Relaxed structures: Li3SbNi2O6

One point defect at a time was put into Li3SbNi2O6: Ni vacancy; Li-on-Ni antisite; Li interstitial. The perfect cell has 36 atoms. Its lattice was held, and the atoms relaxed.

Li3SbNi2O6 (C2/m), spin-polarized, relaxed in r2SCAN:
{"group": "C2/m", "cell": {"a": 5.171, "b": 8.954, "c": 5.125, "beta": 109.65}, "sites": [["Li", "2a", 0, 0, 0], ["Li", "4g", 0, 0.3232, 0], ["Ni", "4h", 0, 0.1663, 0.5], ["O", "4i", 0.2438, 0.5, 0.2715], ["O", "8j", 0.2371, 0.34, 0.7331], ["Sb", "2d", 0, 0.5, 0.5]]}

Li3SbNi2O6 (C2/m), spin-polarized, relaxed in PBEsol:
{"group": "C2/m", "cell": {"a": 5.161, "b": 8.947, "c": 5.103, "beta": 109.48}, "sites": [["Li", "2a", 0, 0, 0], ["Li", "4g", 0, 0.3205, 0], ["Ni", "4h", 0, 0.1663, 0.5], ["O", "4i", 0.2477, 0.5, 0.2707], ["O", "8j", 0.2383, 0.3384, 0.7335], ["Sb", "2d", 0, 0.5, 0.5]]}

A neutral Ni vacancy in Li3SbNi2O6 (C2/m), 36-atom cell, spin-polarized, relaxed in r2SCAN:
35
Lattice="0.8567 -4.4769 4.8273 0.8567 4.4769 4.8273 -6.9004 0 4.8179" pbc="T T T"
O -1.762 -0.054 1.381
Ni -0.866 -1.49 2.414
Ni -0.876 1.478 2.44
O 0.086 -0.003 3.545
O -2.663 1.404 3.568
Li -1.729 -2.822 4.824
Li -1.729 0.002 4.824
Li -1.729 2.931 4.824
Li 0.837 1.711 4.851
O -3.268 -3 6.073
O -6.139 -1.305 6.056
O -3.544 -0.003 6.103
O -0.795 1.404 6.081
O -3.395 3.035 6.081
O -0.883 -1.454 6.179
O -5.965 1.523 6.195
Ni -2.592 -1.49 7.235
Sb -5.179 -0.076 7.233
Sb 0.049 0.016 7.241
Ni -2.582 1.478 7.208
Ni -5.179 2.941 7.233
O -1.696 -0.054 8.267
O -4.393 1.523 8.272
O -1.718 3.022 8.296
O -4.273 4.223 8.326
O 0.794 -1.442 8.395
O -4.22 -1.305 8.41
O 0.667 1.477 8.403
Li -3.439 -2.766 9.625
Li -6.009 -1.635 9.581
Li -3.492 2.842 9.712
Li -3.554 0.033 9.764
O -5.228 -0.254 10.967
Sb -1.793 0.016 12.062
Li -5.091 0.033 14.357

A neutral Ni vacancy in Li3SbNi2O6 (C2/m), 36-atom cell, spin-polarized, relaxed in PBEsol:
35
Lattice="0.8639 -4.4734 4.8137 0.8639 4.4734 4.8137 -6.8775 0 4.79" pbc="T T T"
O -1.727 -0.05 1.378
Ni -0.864 -1.485 2.406
Ni -0.867 1.48 2.428
O 0.073 0.001 3.543
O -2.637 1.418 3.553
Li -1.717 -2.806 4.806
Li -1.717 0.004 4.806
Li 0.852 1.712 4.837
Li -1.717 2.889 4.806
O -3.251 -2.985 6.04
O -6.125 -1.315 6.025
O -3.506 0.001 6.068
O -0.796 1.418 6.058
O -3.375 3.02 6.053
O -0.88 -1.467 6.165
O -5.956 1.531 6.168
Ni -2.57 -1.485 7.205
Sb -5.155 -0.08 7.201
Sb 0.064 0.023 7.219
Ni -2.566 1.48 7.183
Ni -5.155 2.941 7.201
O -1.706 -0.05 8.234
O -4.355 1.531 8.233
O -1.69 3.006 8.26
O -4.255 4.221 8.308
O 0.806 -1.454 8.373
O -4.186 -1.315 8.376
O 0.681 1.489 8.386
Li -5.984 -1.645 9.547
Li -3.422 -2.761 9.588
Li -3.505 0.032 9.706
Li -3.463 2.829 9.668
O -5.192 -0.252 10.907
Sb -1.769 0.023 12.02
Li -5.078 0.032 14.322

A neutral Li-on-Ni antisite in Li3SbNi2O6 (C2/m), 36-atom cell, spin-polarized, relaxed in r2SCAN:
36
Lattice="0.8567 -4.4769 4.8273 0.8567 4.4769 4.8273 -6.9004 0 4.8179" pbc="T T T"
O -1.782 -0.004 1.322
Ni -0.847 -1.499 2.422
Ni -0.88 1.49 2.427
O 0.076 0.016 3.526
Li -1.729 -2.907 4.824
Li -1.729 -0.03 4.824
Li 0.808 1.685 4.816
Li -1.729 2.905 4.824
O -3.394 -3.06 6.087
O -6.032 -1.364 6.068
O -0.832 -1.434 6.136
O -3.534 0.016 6.122
O -0.791 1.417 6.101
O -3.395 3.022 6.079
O -5.962 1.546 6.191
Ni -2.611 -1.499 7.226
Sb -5.179 -0.037 7.233
Ni -2.578 1.49 7.221
Ni -5.179 2.971 7.233
Sb 0.011 0.002 7.259
O -1.676 -0.004 8.326
O -4.397 1.546 8.276
O -1.769 3.043 8.34
O -4.301 4.317 8.278
O -1.811 -3.06 8.375
O 0.793 -1.454 8.397
O -4.326 -1.364 8.399
O 0.793 1.417 8.389
Li -6.044 -1.587 9.628
Li 1.682 -0.018 9.63
Li -3.41 -2.792 9.659
Li -3.426 -0.018 9.672
Li -3.458 2.89 9.666
O -5.2 -0.159 11.016
Sb -1.755 0.002 12.044
Li -4.322 1.471 12.06

A neutral Li-on-Ni antisite in Li3SbNi2O6 (C2/m), 36-atom cell, spin-polarized, relaxed in PBEsol:
36
Lattice="0.8639 -4.4734 4.8137 0.8639 4.4734 4.8137 -6.8775 0 4.79" pbc="T T T"
O -1.728 -0.037 1.345
Ni -0.851 -1.496 2.408
Ni -0.858 1.485 2.411
O 0.053 0.008 3.519
Li -1.717 -2.825 4.806
Li -1.717 0.003 4.806
Li -1.717 2.856 4.806
O -3.33 -3.008 6.067
O -0.85 -1.462 6.128
O -6.026 -1.398 6.058
O -3.486 0.008 6.093
O -0.824 1.436 6.083
O -5.972 1.49 6.116
O -3.389 3.022 6.072
Ni -2.582 -1.496 7.203
Sb -5.155 -0.03 7.201
Sb 0.027 0.01 7.219
Ni -2.575 1.485 7.2
O -1.746 -3.038 8.343
O -4.285 -1.398 8.344
O -1.705 -0.037 8.266
O -4.338 1.49 8.285
O -1.719 3.011 8.297
O -4.236 4.397 8.313
O 0.819 -1.451 8.353
O 0.761 1.465 8.358
Li -3.447 -2.84 9.596
Li -5.986 -1.596 9.607
Li -3.46 -0.012 9.623
Li -6 1.633 9.619
Li -3.46 2.878 9.608
Li -5.986 4.461 9.592
O -5.21 -0.077 10.903
Ni -4.291 -1.484 12.014
Sb -1.732 0.01 12.02
Li -4.291 1.482 12.014

A neutral Li interstitial in Li3SbNi2O6 (C2/m), 36-atom cell, spin-polarized, relaxed in r2SCAN:
37
Lattice="0.8567 -4.4769 4.8273 0.8567 4.4769 4.8273 -6.9004 0 4.8179" pbc="T T T"
O -1.783 0.011 1.414
Ni -0.871 -1.463 2.551
O -2.696 -1.342 3.638
O 0.052 0.087 3.57
Li -1.75 -2.775 4.906
Li 0.63 -1.143 4.933
Li -1.812 0.042 4.932
Li 0.814 1.614 4.858
Li -1.745 2.942 4.904
Li -3.954 1.662 5.023
Li 0.501 4.249 5.053
O -3.27 -2.989 6.077
O -6.029 -1.296 6.067
O -6.01 1.512 6.149
O -0.857 -1.336 6.197
O -3.532 0.085 6.182
O -0.855 1.507 6.221
O -3.418 3.113 6.163
Sb -2.602 -4.401 7.289
Ni -0.028 -2.914 7.292
Ni -2.622 -1.437 7.286
Sb -5.2 0.063 7.265
Ni -2.611 1.565 7.342
Sb -0.044 0.086 7.365
O -4.285 -4.368 8.321
O -1.775 -2.981 8.443
O -4.416 -1.383 8.386
O 0.77 -1.386 8.448
O -1.722 0.036 8.421
O -4.393 1.498 8.404
O 0.708 1.455 8.582
Li -5.223 -2.973 9.125
Li -3.362 0.068 9.637
Li -3.502 3.004 9.647
O -5.359 0.035 10.986
Ni -4.332 1.578 11.735
Ni -4.359 -1.407 12.098

A neutral Li interstitial in Li3SbNi2O6 (C2/m), 36-atom cell, spin-polarized, relaxed in PBEsol:
37
Lattice="0.8639 -4.4734 4.8137 0.8639 4.4734 4.8137 -6.8775 0 4.79" pbc="T T T"
O -1.785 0.05 1.376
Ni -0.875 -1.435 2.508
O -2.659 -1.347 3.613
O 0.03 0.089 3.563
O -0.076 -3 3.692
Li 0.818 1.622 4.838
Li -1.734 -2.773 4.88
Li 0.63 -1.153 4.903
Li -1.779 0.047 4.897
Li -1.735 2.94 4.873
Li -3.909 1.664 5.022
Li 0.525 4.224 5.028
O -3.323 -2.97 6.065
O -6.026 -1.337 6.07
O -3.509 0.074 6.148
O -5.994 1.52 6.136
O -0.85 -1.339 6.159
O -0.844 1.524 6.184
Sb -5.177 0.064 7.244
Sb -2.59 -4.393 7.264
Ni -0.02 -2.903 7.267
Ni -2.601 -1.43 7.258
Sb -0.029 0.089 7.325
Ni -2.593 1.565 7.31
O -4.287 -4.37 8.301
O -1.759 -2.964 8.411
O -4.398 -1.41 8.359
O 0.784 -1.391 8.418
O -1.706 0.048 8.397
O -4.36 1.497 8.387
Li -5.17 -2.974 9.136
Li -3.368 0.052 9.609
Li -3.458 2.954 9.618
O -2.541 -1.359 10.947
O -5.293 0.049 10.924
Ni -4.298 1.567 11.755
Ni -4.328 -1.413 12.055
